Relaxed structures: Si2CGe

Films of Si2CGe with (11-20) faces were cut to different thicknesses. Each has the bulk's composition, and bare surfaces. Indices refer to the conventional cell of the ordered crystal (P3m1). The in-plane lattice was held at the bulk's, and all atoms relaxed.

Si2CGe (P3m1), relaxed in PBE (GPAW):
{"group": "P3m1", "cell": {"a": 3.492, "c": 11.845}, "sites": [["C", "1a", 0, 0, 0.7732], ["C", "1b", "1/3", "2/3", 0.9809], ["Ge", "1b", "1/3", "2/3", 0.525], ["Ge", "1c", "2/3", "1/3", 0.2337], ["Si", "1a", 0, 0, 0.9349], ["Si", "1b", "1/3", "2/3", 0.1419], ["Si", "1b", "1/3", "2/3", 0.7286], ["Si", "1c", "2/3", "1/3", 0.4338]]}

The (11-20) surface of Si2CGe (P3m1), 3.5 Å film, relaxed in PBE (GPAW):
16
Lattice="11.8445 0 0 0 6.0476 0 0 0 14.7458" pbc="T T F"
Ge 8.897 5.396 5.917
Ge 5.666 1.161 5.952
Si 3.586 1.087 7.146
Si 6.78 5.451 7.081
C 11.817 1.014 7.237
C 2.677 5.595 7.24
Si 10.011 0.957 7.291
Si 0.882 5.545 7.276
Si 0.882 2.521 7.47
C 2.677 2.571 7.505
Si 10.011 3.981 7.455
C 11.817 4.037 7.509
Si 3.586 4.111 7.6
Si 6.78 2.427 7.664
Ge 8.897 2.372 8.828
Ge 5.666 4.185 8.794

The (11-20) surface of Si2CGe (P3m1), 5.2 Å film, relaxed in PBE (GPAW):
24
Lattice="11.8445 0 0 0 6.0476 0 0 0 16.4916" pbc="T T F"
Ge 5.667 1.386 5.845
Ge 9.037 4.812 5.89
Si 10.148 0.742 6.736
C 0.093 1.019 6.812
Si 6.859 5.534 6.829
Si 3.523 1.117 7.004
Si 0.719 2.738 6.954
C 2.554 2.706 7.377
Si 6.575 1.679 8.246
Ge 8.925 2.251 8.246
Ge 5.741 3.959 8.246
C 0.059 4.066 8.246
Si 3.386 4.15 8.246
Si 10.029 4.469 8.246
C 2.712 5.906 8.246
Si 0.785 5.985 8.246
C 2.554 2.706 9.114
Si 3.523 1.117 9.487
Si 0.719 2.738 9.537
C 0.093 1.019 9.68
Si 6.859 5.534 9.663
Si 10.148 0.742 9.756
Ge 5.667 1.386 10.647
Ge 9.037 4.812 10.601

The (11-20) surface of Si2CGe (P3m1), 7.0 Å film, relaxed in PBE (GPAW):
32
Lattice="11.8445 0 0 0 6.0476 0 0 0 18.2374" pbc="T T F"
Ge 5.495 1.285 5.585
Ge 9.054 4.885 5.689
Si 6.804 5.565 6.577
Si 10.165 0.702 6.659
C 0.083 1.053 6.936
Si 3.466 1.143 7.002
C 2.617 2.763 7.115
Si 0.836 2.694 7.189
Si 6.62 1.711 7.935
Ge 9.008 2.174 8.117
Ge 5.763 4.018 8.143
Si 10.039 4.358 8.064
C 0.12 4.09 8.248
Si 0.801 6.004 8.249
Si 3.324 4.013 8.303
C 2.749 5.954 8.253
Si 3.324 0.989 9.934
C 0.12 1.067 9.99
C 2.749 2.93 9.985
Si 0.801 2.98 9.989
Ge 5.763 0.995 10.095
Ge 9.008 5.198 10.12
Si 10.039 1.334 10.174
Si 6.62 4.735 10.302
Si 0.836 5.718 11.049
C 2.617 5.787 11.123
Si 3.466 4.167 11.236
C 0.083 4.076 11.301
Si 10.165 3.726 11.579
Si 6.804 2.541 11.66
Ge 9.054 1.861 12.549
Ge 5.495 4.308 12.653

The (11-20) surface of Si2CGe (P3m1), 8.7 Å film, relaxed in PBE (GPAW):
40
Lattice="11.8445 0 0 0 6.0476 0 0 0 19.9832" pbc="T T F"
Ge 5.391 1.311 5.554
Ge 9.069 4.821 5.641
Si 6.795 5.605 6.473
Si 10.245 0.633 6.557
C 0.129 1.024 6.949
Si 3.415 1.13 7.06
Si 0.844 2.686 7.239
C 2.605 2.775 7.169
Si 6.624 1.743 7.87
Ge 9.055 2.123 7.967
Ge 5.736 4.025 7.951
Si 10.066 4.307 8.026
Si 0.79 0.001 8.374
Si 3.315 4.024 8.377
C 0.128 4.096 8.36
C 2.735 5.968 8.41
C 0.18 1.013 9.992
Si 3.301 1.012 9.992
Ge 5.724 0.979 9.992
Si 10.073 1.212 9.992
Si 0.769 3.064 9.992
C 2.758 3.087 9.992
Si 6.65 4.83 9.992
Ge 9.018 5.145 9.992
Si 0.79 0.001 11.609
Si 3.315 4.024 11.606
C 0.128 4.096 11.623
C 2.735 5.968 11.573
Ge 9.055 2.123 12.016
Ge 5.736 4.025 12.032
Si 10.066 4.307 11.958
Si 6.624 1.743 12.113
Si 0.844 2.686 12.745
C 2.605 2.775 12.814
Si 3.415 1.13 12.923
C 0.129 1.024 13.034
Si 10.245 0.633 13.426
Si 6.795 5.605 13.511
Ge 9.069 4.821 14.342
Ge 5.391 1.311 14.429
